Relaxed structures: La2NClI2

In La2NClI2, every La atom was replaced by Y, Gd or Bi. Each began in the structure of La2NClI2, and the atoms and the lattice relaxed within its symmetry.

Y2NClI2 (P-4m2), held on the lattice of La2NClI2, relaxed in PBEsol:
{"group": "P-4m2", "cell": {"a": 4.914, "c": 7.01}, "sites": [["Cl", "1d", 0, 0, 0.5], ["I", "1a", 0, 0, 0], ["I", "1b", 0.5, 0.5, 0], ["N", "1c", 0.5, 0.5, 0.5], ["Y", "2g", 0, 0.5, 0.3372]]}
